Relaxed structures: Sr2CaNbO6

One point defect at a time was put into Sr2CaNbO6: O vacancy (site 1 of 3); Nb vacancy. The perfect cell has 40 atoms. Its lattice was held, and the atoms relaxed.

Sr2CaNbO6 (P21/c), relaxed in r2SCAN:
{"group": "P2_1/c", "cell": {"a": 5.805, "b": 5.968, "c": 10.092, "beta": 124.97}, "sites": [["Ca", "2a", 0, 0, 0], ["Nb", "2d", 0.5, 0, 0.5], ["O", "4e", 0.183, 0.1902, 0.457], ["O", "4e", 0.2598, 0.7294, 0.4464], ["O", "4e", 0.3608, 0.034, 0.2695], ["Sr", "4e", 0.2347, 0.047, 0.7475]]}

Sr2CaNbO6 (P21/c), relaxed in PBEsol:
{"group": "P2_1/c", "cell": {"a": 5.764, "b": 5.94, "c": 10.023, "beta": 124.94}, "sites": [["Ca", "2a", 0, 0, 0], ["Nb", "2d", 0.5, 0, 0.5], ["O", "4e", 0.1806, 0.1903, 0.4558], ["O", "4e", 0.2571, 0.7288, 0.4438], ["O", "4e", 0.3637, 0.0363, 0.2691], ["Sr", "4e", 0.233, 0.0487, 0.7471]]}

Sr2CaNbO6 (P21/c), relaxed in r2SCAN+rVV10:
{"group": "P2_1/c", "cell": {"a": 5.787, "b": 5.946, "c": 10.056, "beta": 124.98}, "sites": [["Ca", "2a", 0, 0, 0], ["Nb", "2d", 0.5, 0, 0.5], ["O", "4e", 0.1818, 0.1899, 0.4569], ["O", "4e", 0.2606, 0.7282, 0.4469], ["O", "4e", 0.3602, 0.0335, 0.2689], ["Sr", "4e", 0.2352, 0.047, 0.7477]]}

A neutral O vacancy (site 1 of 3) in Sr2CaNbO6 (P21/c), 40-atom cell, relaxed in r2SCAN:
39
Lattice="5.8049 5.9676 -0.0074 -5.8049 5.9676 0.0074 -5.7729 0 8.2774" pbc="T T T"
Ca 5.779 5.974 -0.004
Ca -0.021 6.051 0.052
Nb -2.684 8.858 0.067
O -1.257 1.897 0.272
O -1.781 4.642 0.348
O 3.624 4.744 0.303
O -1.159 7.905 0.476
O -3.568 8.784 1.79
O -3.26 2.866 1.945
Sr -0.213 3.182 2.164
O 0.571 5.651 2.179
O -5.371 5.76 2.245
Sr -2.914 6.11 2.181
Sr 2.995 6.298 2.151
Sr 0.14 9.222 2.238
O -1.07 7.562 3.715
O -1.593 4.831 3.798
O -1.597 10.791 3.832
O -6.88 7.583 3.854
Ca -2.914 8.944 4.028
Nb 0.046 5.917 4.065
Ca -2.875 2.981 4.238
Nb -5.8 5.946 4.212
O -4.172 7.057 4.439
O 1.61 7.094 4.386
O -4.703 10.275 4.545
O -4.731 4.297 4.588
O -0.395 6.105 6.025
Sr -5.829 2.588 6.073
Sr -8.782 5.645 6.136
Sr -2.803 5.816 6.124
O -6.27 6.136 6.125
Sr -5.627 8.685 6.183
O -2.445 9.08 6.304
O -2.382 3.266 6.434
O -4.014 1.597 7.73
O -3.941 7.321 7.895
O -4.462 10.103 7.969
Nb -2.858 8.957 8.241

A neutral O vacancy (site 1 of 3) in Sr2CaNbO6 (P21/c), 40-atom cell, relaxed in PBEsol:
39
Lattice="5.7644 5.9404 -0.0065 -5.7644 5.9404 0.0065 -5.7314 0 8.2228" pbc="T T T"
Ca 5.74 5.946 0.001
Ca -0.022 6.021 0.047
Nb -2.661 8.816 0.068
O -1.239 1.889 0.271
O 3.595 4.728 0.313
O -1.769 4.623 0.367
O -1.142 7.863 0.496
O -3.567 8.725 1.776
O -3.25 2.838 1.936
Sr -0.228 3.185 2.14
Sr 2.973 6.279 2.141
O 0.581 5.615 2.159
O -5.308 5.717 2.23
Sr -2.884 6.098 2.17
Sr 0.139 9.187 2.231
O -1.061 7.535 3.686
O -1.593 4.811 3.765
O -6.828 7.555 3.803
O -1.59 10.744 3.791
Nb 0.047 5.89 4.038
Ca -2.897 8.906 3.996
Ca -2.854 2.966 4.216
Nb -5.758 5.921 4.184
O -4.13 7.022 4.42
O 1.61 7.058 4.363
O -4.671 10.223 4.528
O -4.7 4.273 4.591
Sr -5.794 2.563 6.034
O -0.401 6.08 5.991
Sr -8.727 5.612 6.092
Sr -2.783 5.775 6.081
O -6.256 6.132 6.085
Sr -5.579 8.636 6.143
O -2.416 9.057 6.256
O -2.332 3.258 6.39
O -3.984 1.594 7.653
O -3.913 7.282 7.819
O -4.439 10.056 7.908
Nb -2.84 8.916 8.185

A neutral O vacancy (site 1 of 3) in Sr2CaNbO6 (P21/c), 40-atom cell, relaxed in r2SCAN+rVV10:
39
Lattice="5.7872 5.946 -0.007 -5.7872 5.946 0.007 -5.7548 0 8.2463" pbc="T T T"
Ca 5.761 5.95 -0.004
Ca -0.013 6.018 0.051
Nb -2.675 8.823 0.068
O -1.246 1.892 0.268
O -1.779 4.63 0.342
O 3.633 4.726 0.308
O -1.154 7.865 0.475
O -3.563 8.757 1.785
O -3.246 2.861 1.942
Sr 2.988 6.277 2.141
Sr -0.214 3.167 2.16
O 0.578 5.623 2.168
O -5.355 5.75 2.234
Sr -2.905 6.092 2.16
Sr 0.138 9.191 2.218
O -1.068 7.54 3.694
O -1.594 4.817 3.782
O -1.594 10.752 3.813
O -6.863 7.562 3.852
Nb 0.045 5.899 4.048
Ca -2.905 8.913 4.01
Ca -2.869 2.975 4.221
Nb -5.782 5.925 4.195
O -4.158 7.037 4.424
O 1.608 7.072 4.371
O -4.69 10.235 4.529
O -4.716 4.281 4.573
O -0.392 6.081 6.004
Sr -5.808 2.585 6.058
Sr -8.756 5.628 6.116
Sr -2.794 5.8 6.1
O -6.253 6.108 6.108
Sr -5.617 8.652 6.159
O -2.439 9.043 6.275
O -2.382 3.26 6.409
O -3.998 1.575 7.705
O -3.924 7.282 7.872
O -4.458 10.059 7.943
Nb -2.85 8.922 8.209

A neutral Nb vacancy in Sr2CaNbO6 (P21/c), 40-atom cell, relaxed in r2SCAN:
{"group": "P-1", "cell": {"a": 8.325, "b": 8.325, "c": 10.092, "alpha": 113.55, "beta": 113.55, "gamma": 91.58}, "sites": [["Ca", "1a", 0, 0, 0], ["Ca", "1e", 0.5, 0.5, 0], ["Ca", "2i", 0.2642, 0.7604, 0.5231], ["Nb", "1c", 0, 0.5, 0], ["Nb", "2i", 0.2456, 0.2528, 0.4907], ["O", "2i", 0.0112, 0.2292, 0.4985], ["O", "2i", 0.0115, 0.756, 0.0472], ["O", "2i", 0.1296, 0.2152, 0.2752], ["O", "2i", 0.1334, 0.5842, 0.2429], ["O", "2i", 0.2298, 0.5197, 0.9864], ["O", "2i", 0.2408, 0.9487, 0.9239], ["O", "2i", 0.2531, 0.006, 0.4616], ["O", "2i", 0.2876, 0.5242, 0.604], ["O", "2i", 0.3251, 0.0502, 0.0933], ["O", "2i", 0.3806, 0.3104, 0.7443], ["O", "2i", 0.4064, 0.1918, 0.8263], ["O", "2i", 0.4817, 0.287, 0.4918], ["Sr", "2i", 0.0863, 0.1348, 0.7332], ["Sr", "2i", 0.1046, 0.6086, 0.752], ["Sr", "2i", 0.3502, 0.8493, 0.2464], ["Sr", "2i", 0.3673, 0.3922, 0.2643]]}

A neutral Nb vacancy in Sr2CaNbO6 (P21/c), 40-atom cell, relaxed in PBEsol:
{"group": "P-1", "cell": {"a": 8.277, "b": 8.277, "c": 10.023, "alpha": 113.51, "beta": 113.51, "gamma": 91.72}, "sites": [["Ca", "1a", 0, 0, 0], ["Ca", "1e", 0.5, 0.5, 0], ["Ca", "2i", 0.2602, 0.7566, 0.5226], ["Nb", "1c", 0, 0.5, 0], ["Nb", "2i", 0.2461, 0.253, 0.491], ["O", "2i", 0.0016, 0.7932, 0.5311], ["O", "2i", 0.0312, 0.7573, 0.0477], ["O", "2i", 0.1029, 0.5841, 0.2442], ["O", "2i", 0.1418, 0.2211, 0.2749], ["O", "2i", 0.2404, 0.963, 0.9261], ["O", "2i", 0.2499, 0.5122, 0.0258], ["O", "2i", 0.2616, 0.007, 0.4657], ["O", "2i", 0.2852, 0.5237, 0.6086], ["O", "2i", 0.3284, 0.053, 0.0968], ["O", "2i", 0.3515, 0.3105, 0.7439], ["O", "2i", 0.4004, 0.1923, 0.8264], ["O", "2i", 0.493, 0.2914, 0.5093], ["Sr", "2i", 0.08, 0.1369, 0.7326], ["Sr", "2i", 0.1105, 0.6314, 0.7615], ["Sr", "2i", 0.362, 0.8478, 0.2559], ["Sr", "2i", 0.3644, 0.3971, 0.2572]]}

A neutral Nb vacancy in Sr2CaNbO6 (P21/c), 40-atom cell, relaxed in r2SCAN+rVV10:
{"group": "P-1", "cell": {"a": 8.297, "b": 8.297, "c": 10.056, "alpha": 113.57, "beta": 113.57, "gamma": 91.55}, "sites": [["Ca", "1a", 0, 0, 0], ["Ca", "1e", 0.5, 0.5, 0], ["Ca", "2i", 0.2656, 0.762, 0.5264], ["Nb", "1c", 0, 0.5, 0], ["Nb", "2i", 0.2462, 0.253, 0.4911], ["O", "2i", 0.0103, 0.2287, 0.4968], ["O", "2i", 0.0119, 0.7564, 0.0468], ["O", "2i", 0.1304, 0.2148, 0.2746], ["O", "2i", 0.1327, 0.5854, 0.2439], ["O", "2i", 0.2312, 0.5192, 0.9882], ["O", "2i", 0.2415, 0.9478, 0.9233], ["O", "2i", 0.2539, 0.0059, 0.4631], ["O", "2i", 0.2887, 0.5248, 0.6054], ["O", "2i", 0.3266, 0.0513, 0.0933], ["O", "2i", 0.3789, 0.3094, 0.7443], ["O", "2i", 0.4064, 0.1904, 0.8268], ["O", "2i", 0.4826, 0.2866, 0.4926], ["Sr", "2i", 0.0856, 0.1344, 0.7327], ["Sr", "2i", 0.1044, 0.6087, 0.7521], ["Sr", "2i", 0.351, 0.85, 0.2481], ["Sr", "2i", 0.366, 0.3925, 0.2622]]}
